Crystal record: CsYIn2BrCl5 (P1)

This crystal was built from CsYIn2Cl6 (R3) by replacing 16.7% of the Cl by Br in an ordered pattern.

How was it computed?
Structure relaxed by PBEsol in our DFT code. Relaxed separately: the hybrid HSE06 (our DFT code) and r2SCAN (our DFT code).

Computing times, on virtual CPUs of a shared AMD EPYC server
Method | k-points | One run
PBEsol (our DFT code) | 4×4×4 | 84 s on 1 CPU
r2SCAN (our DFT code) | 4×4×4 | 70 s on 1 CPU
HSE06 (our DFT code) | 2×2×2 | 66 s on 1 CPU
HISS (our DFT code) | 2×2×2 | 72 s on 1 CPU
One run is the wall time to compute the 10-atom cell from scratch, at fixed geometry with those k-points, plus any analysis of its bands, orbitals and charges, which differs between methods. Semilocal runs correct the energies, forces and stresses of HSE06 (our DFT code) and HISS (our DFT code) for a coarse k-mesh, and a single run's time leaves them out.

The formation energy's elemental references include the Br2 molecule. The HSE06 k-mesh is coarse, which can put its gap about 0.05 eV off.

What does the calculation predict?
Property | Method and value
Band gap (eV) | PBEsol gives 3.13, HSE06 gives 4.39, r2SCAN gives 3.65
Formation energy (eV/atom) | PBEsol gives −1.652, HSE06 gives −1.765, r2SCAN gives −1.875
Volume per atom (Å³) | PBEsol gives 34.83, HSE06 gives 38.49, r2SCAN gives 36.26
Mean static permittivity | PBEsol gives 11.7

In PBEsol the gap is indirect; the valence edge is mainly In s and Cl p. Local-orbital LDA in the program CP2K has no result, as its relaxation didn't settle in 14 steps. The machine-learned potential SevenNet-l3i5 has no result, as it relaxes the crystal to another structure.

What is known of its stability?
At 0 K, PBEsol finds no imaginary vibration at the zone centre, though r2SCAN finds a vibration that is very soft or unstable.

Where are the atoms?
The crystal is triclinic (P1). Its primitive cell in fractional coordinates:
a, b, c = 8.378, 8.055, 7.833 Å; α, β, γ = 52.92°, 60.58°, 58.87°
Br 0.7314 0.1746 0.4078
Cl 0.193 0.4347 0.7131
Cl 0.4159 0.8024 0.1435
Cl 0.3784 0.8617 0.5807
Cl 0.8542 0.5692 0.3853
Cl 0.5635 0.2995 0.9175
Y 0.5191 0.5171 0.5162
In 0.7085 0.6929 0.7502
In 0.1958 0.216 0.1945
Cs 0.0141 0.0059 0.9651